Trigonal NaClF6 from first principles

NaClF6 was derived from CsClF6 (R-3) by replacing Cs by Na.

PBEsol: plane-wave DFT (our DFT code), gave the structure
HSE06: hybrid DFT (VASP), relaxed for itself
PET-MAD-S 1.6: machine-learned potential, relaxed for itself

Computing times, on virtual CPUs of a shared AMD EPYC server
Method | k-points | One run
PBEsol (our DFT code) | 5×5×5 | 13 s on 1 CPU
r2SCAN (our DFT code) | 5×5×5 | 10 s on 1 CPU
PBE0-1/3 (VASP) | 3×3×3 | not given
HSE06 (VASP) | 3×3×3 | not given
PET-MAD-S 1.6 | n/a | under 1 s on 1 CPU
One run is the wall time to compute the 8-atom cell from scratch, at fixed geometry with those k-points, plus any analysis of its bands, orbitals and charges, which differs between methods. Semilocal runs correct the energies, forces and stresses of PBE0-1/3 (VASP) and HSE06 (VASP) for a coarse k-mesh, and a single run's time leaves them out.

A machine-learned potential finds that this structure, once disturbed, distorts and gains at least 24 meV per atom. Relaxed with PBEsol (VASP) in place of PBEsol (our DFT code), this cell has proportions that differ by 4%, so its geometry is uncertain. The HSE06 k-mesh is coarse, which can put its gap about 0.05 eV off.

The crystal is trigonal (R-3). Its primitive cell in POSCAR format:
NaClF6
1.0
0 -4.4229 2.13
3.8303 2.2114 2.13
-3.8303 2.2114 2.13
F Cl Na
6 1 1
Direct
0.7506 0.7998 0.4531
0.2494 0.2002 0.5469
0.4531 0.7506 0.7998
0.5469 0.2494 0.2002
0.7998 0.4531 0.7506
0.2002 0.5469 0.2494
0.5 0.5 0.5
0 0 0

Method | Band gap (eV) | Formation energy (eV/atom) | Volume per atom (Å³) | Bulk modulus (GPa)
PBEsol | 2.94 | −1.196 | 13.53 | n/a
HSE06 | 4.17 | −0.988 | 13.33 | n/a
PET-MAD-S 1.6 | n/a | −1.190 | 12.48 | 23

In PBEsol the gap is nearly direct; the valence edge is mainly F p; the conduction edge is mainly Cl p and F p. In VASP, PBEsol gives a volume per atom of 12.95 Å³. PBE0-1/3 typically makes a semiconductor's gap 1.1 eV too wide. The hybrid PBE0-1/3 in the program VASP disagrees on the band gap, giving 5.64 eV. Local-orbital LDA in the program SIESTA disagrees on the volume per atom, giving 11.18 Å³.

At 0 K, PBEsol finds it unstable, with imaginary vibration at the zone centre (down to 50i cm⁻¹), though local-orbital LDA in the program SIESTA finds no imaginary vibration at the zone centre.